Monoclinic LiSn2I5 from first principles

LiSn2I5 was derived from LiSn2Cl5 (P1) by replacing Cl by I.

The geometry is from PBEsol (our DFT code, 420 eV cutoff) under symmetry constraints. Single-point runs followed with G0W0@r2SCAN (VASP).

Computing times, on virtual CPUs of a shared AMD EPYC server
Method | k-points | One run
PBEsol (our DFT code) | 5×4×4 | 88 s on 1 CPU
r2SCAN (GPAW) | 5×4×4 | not given
DD-r2SCANH+SOC (our DFT code) | 3×3×2 | 3.3 min on 6 CPUs
HSE06 (our DFT code) | 3×2×2 | 87 s on 1 CPU
HSE06 (VASP) | 3×3×2 | not given
G0W0@r2SCAN (VASP) | 4×4×4 | not given
One run is the wall time to compute the 8-atom cell from scratch, at fixed geometry with those k-points, plus any analysis of its bands, orbitals and charges, which differs between methods. One run of DD-r2SCANH+SOC (our DFT code) leaves out the run for its permittivity. Semilocal runs correct the energies, forces and stresses of HSE06 (our DFT code) for a coarse k-mesh, and a single run's time leaves them out.

The cell's proportions changed by 32% as it relaxed. The G0W0@r2SCAN k-mesh misses a band edge, which was reached by a step of 0.10 eV along the PBEsol bands. Spin-orbit coupling is left out of the properties listed below, though the crystal holds I. The formation energy's elemental references include the I2 molecule.

The crystal is monoclinic (C2). Its primitive cell in extended XYZ format, in Å:
8
Lattice="6.2327 0.0744 0.4669 3.07 6.9415 -0.2471 2.5871 0.7033 7.1931" pbc="T T T"
Li 5.857 7.603 6.888
I 9.509 5.823 2.965
I 3.183 1.816 4.363
I 6.149 4.926 5.745
I 9.17 7.642 7.137
I 6.487 2.713 1.579
Sn 3.356 2.858 1.49
Sn 9.276 4.781 5.834

At 0 K, PBEsol finds no imaginary vibration at the zone centre, though the hybrid HSE06 in our DFT code finds it unstable, with imaginary vibration at the zone centre (down to 43i cm⁻¹).

Method | Band gap (eV) | Formation energy (eV/atom) | Volume per atom (Å³) | Mean static permittivity
PBEsol | 1.04 | −0.846 | 37.90 | 28.8
G0W0@r2SCAN | 1.84 | n/a | n/a | n/a

In PBEsol the gap is indirect; the valence edge is mainly I p and Sn s; the conduction edge is mainly Sn p. Local-orbital LDA in the program SIESTA disagrees on the formation energy, giving −1.177 eV/atom. The machine-learned potential SevenNet-0 disagrees on the volume per atom, giving 41.44 Å³. LDA in the program VASP has no result, as it relaxes the parent to another structure. r2SCAN in our DFT code has no result, as it relaxes the parent to another structure.